Relaxed structures: CaPbTi2O6

A uniaxial stress strained CaPbTi2O6 along [110]. Positive strain is tensile. Indices refer to the conventional cell of the ordered crystal (P4mm). On the tetragonal axes of the simpler crystal in which Ca and Pb aren't told apart, [110] is of the type <100>. The atoms and the rest of the lattice relaxed, so that the only stress is the imposed one.

CaPbTi2O6 (P4mm), -0.75% uniaxial strain along [110], relaxed in PBE (Quantum ESPRESSO):
{"group": "Cmm2", "cell": {"a": 7.549, "b": 7.614, "c": 4.678}, "sites": [["Ca", "2a", 0, 0, 0.1805], ["O", "4c", 0.25, 0.25, 0.9708], ["O", "4d", 0.2485, 0, 0.4839], ["O", "4e", 0, 0.2478, 0.4799], ["Pb", "2b", 0, 0.5, 0.1413], ["Ti", "4c", 0.25, 0.25, 0.5947]]}

CaPbTi2O6 (P4mm), +0.75% uniaxial strain along [110], relaxed in PBE (Quantum ESPRESSO):
{"group": "Cmm2", "cell": {"a": 7.599, "b": 7.663, "c": 4.609}, "sites": [["Ca", "2a", 0, 0, 0.8215], ["O", "4c", 0.25, 0.25, 0.0264], ["O", "4d", 0.2484, 0, 0.5153], ["O", "4e", 0, 0.2477, 0.5191], ["Pb", "2b", 0, 0.5, 0.8609], ["Ti", "4c", 0.25, 0.25, 0.4078]]}

CaPbTi2O6 (P4mm), +1.5% uniaxial strain along [110], relaxed in PBE (Quantum ESPRESSO):
{"group": "Cmm2", "cell": {"a": 7.593, "b": 7.72, "c": 4.573}, "sites": [["Ca", "2a", 0, 0, 0.8226], ["O", "4c", 0.25, 0.25, 0.0249], ["O", "4d", 0.2486, 0, 0.5132], ["O", "4e", 0, 0.2473, 0.5203], ["Pb", "2b", 0, 0.5, 0.8619], ["Ti", "4c", 0.25, 0.25, 0.4091]]}

CaPbTi2O6 (P4mm), +1.5% uniaxial strain along [110], other dimensions held, relaxed in PBE (Quantum ESPRESSO):
{"group": "Cmm2", "cell": {"a": 7.606, "b": 7.72, "c": 4.644}, "sites": [["Ca", "2a", 0, 0, 0.8169], ["O", "4c", 0.25, 0.25, 0.0301], ["O", "4d", 0.2487, 0, 0.5146], ["O", "4e", 0, 0.2475, 0.5208], ["Pb", "2b", 0, 0.5, 0.8562], ["Ti", "4c", 0.25, 0.25, 0.4078]]}
